Relaxed structures: AgNbO3

In AgNbO3, a fraction x of the Ag atoms was replaced by Li. Every composition used one cell of 10 atoms with 2 of these sites, and the atoms and the lattice relaxed.

AgNbO3 (R-3), relaxed in PBE (VASP):
{"group": "R-3", "cell": {"a": 5.39, "c": 16.598}, "sites": [["Ag", "6c", 0, 0, 0.3591], ["Nb", "6c", 0, 0, 0.1509], ["O", "18f", 0.0095, 0.6149, 0.4325]]}

LiAgNb2O6 (R3), relaxed in PBE (VASP):
{"group": "R3", "cell": {"a": 5.351, "c": 15.425}, "sites": [["Ag", "3a", 0, 0, 0.3638], ["Li", "3a", 0, 0, 0.6336], ["Nb", "3a", 0, 0, 0.1502], ["Nb", "3a", 0, 0, 0.8533], ["O", "9b", 0.0122, 0.607, 0.4277], ["O", "9b", 0.0332, 0.3394, 0.9054]]}
